Relaxed structures: TaNb2SiGe

In TaNb2SiGe, every Nb atom was replaced by Zr or W. Each began in the structure of TaNb2SiGe, and the atoms and the lattice relaxed within its symmetry.

TaNb2SiGe (Pmc21), relaxed in r2SCAN (VASP):
{"group": "Pmc2_1", "cell": {"a": 3.524, "b": 13.552, "c": 6.775}, "sites": [["Ge", "2a", 0, 0.06, 0.6307], ["Ge", "2a", 0, 0.1936, 0.3681], ["Nb", "2b", 0.5, 0.0413, 0.3276], ["Nb", "2b", 0.5, 0.2152, 0.6785], ["Nb", "2b", 0.5, 0.2941, 0.1621], ["Nb", "2b", 0.5, 0.4617, 0.8312], ["Si", "2a", 0, 0.3138, 0.8721], ["Si", "2a", 0, 0.4398, 0.1292], ["Ta", "2a", 0, 0.1274, 0.9983], ["Ta", "2a", 0, 0.3769, 0.5021]]}

TaNb2SiGe (Pmc21), relaxed in PBEsol (GPAW):
{"group": "Pmc2_1", "cell": {"a": 3.489, "b": 13.51, "c": 6.759}, "sites": [["Ge", "2a", 0, 0.0597, 0.6315], ["Ge", "2a", 0, 0.1937, 0.3676], ["Nb", "2b", 0.5, 0.0413, 0.3293], ["Nb", "2b", 0.5, 0.2147, 0.6771], ["Nb", "2b", 0.5, 0.2938, 0.1614], ["Nb", "2b", 0.5, 0.4616, 0.8317], ["Si", "2a", 0, 0.3135, 0.8712], ["Si", "2a", 0, 0.4399, 0.1298], ["Ta", "2a", 0, 0.1273, 0.9984], ["Ta", "2a", 0, 0.3769, 0.502]]}

TaZr2SiGe (Pmc21), relaxed in PBEsol (GPAW):
{"group": "Pmc2_1", "cell": {"a": 3.714, "b": 13.761, "c": 6.877}, "sites": [["Ge", "2a", 0, 0.0604, 0.6301], ["Ge", "2a", 0, 0.1913, 0.3707], ["Si", "2a", 0, 0.3134, 0.8734], ["Si", "2a", 0, 0.4383, 0.1258], ["Ta", "2a", 0, 0.1273, 0.999], ["Ta", "2a", 0, 0.3772, 0.5011], ["Zr", "2b", 0.5, 0.0391, 0.3263], ["Zr", "2b", 0.5, 0.2144, 0.6771], ["Zr", "2b", 0.5, 0.2904, 0.1708], ["Zr", "2b", 0.5, 0.463, 0.8256]]}

TaW2SiGe (Pmc21), unstable to distortion according to a learned potential, relaxed in PBEsol (GPAW):
{"group": "Pmc2_1", "cell": {"a": 3.229, "b": 13.903, "c": 6.767}, "sites": [["Ge", "2a", 0, 0.0515, 0.6464], ["Ge", "2a", 0, 0.2046, 0.3707], ["Si", "2a", 0, 0.3165, 0.8519], ["Si", "2a", 0, 0.4406, 0.1223], ["Ta", "2a", 0, 0.1291, 0.0065], ["Ta", "2a", 0, 0.3776, 0.499], ["W", "2b", 0.5, 0.0582, 0.3464], ["W", "2b", 0.5, 0.1997, 0.6903], ["W", "2b", 0.5, 0.3029, 0.131], ["W", "2b", 0.5, 0.4699, 0.8356]]}

TaW2SiGe (Pmc21), held on the lattice of TaNb2SiGe, relaxed in r2SCAN (VASP):
{"group": "Pmc2_1", "cell": {"a": 3.524, "b": 13.552, "c": 6.774}, "sites": [["Ge", "2a", 0, 0.0539, 0.6418], ["Ge", "2a", 0, 0.2038, 0.3653], ["Si", "2a", 0, 0.3156, 0.8632], ["Si", "2a", 0, 0.4418, 0.129], ["Ta", "2a", 0, 0.13, 0.997], ["Ta", "2a", 0, 0.3784, 0.5017], ["W", "2b", 0.5, 0.0633, 0.3426], ["W", "2b", 0.5, 0.2132, 0.6855], ["W", "2b", 0.5, 0.3042, 0.1369], ["W", "2b", 0.5, 0.4653, 0.837]]}

TaW2SiGe (Pmc21), held on the lattice of TaNb2SiGe, relaxed in PBEsol (GPAW):
{"group": "Pmc2_1", "cell": {"a": 3.489, "b": 13.51, "c": 6.759}, "sites": [["Ge", "2a", 0, 0.0532, 0.6437], ["Ge", "2a", 0, 0.2031, 0.3654], ["Si", "2a", 0, 0.3148, 0.8592], ["Si", "2a", 0, 0.4415, 0.1291], ["Ta", "2a", 0, 0.1296, 0.9997], ["Ta", "2a", 0, 0.3787, 0.4998], ["W", "2b", 0.5, 0.059, 0.3459], ["W", "2b", 0.5, 0.2079, 0.6834], ["W", "2b", 0.5, 0.3029, 0.1351], ["W", "2b", 0.5, 0.4654, 0.8387]]}
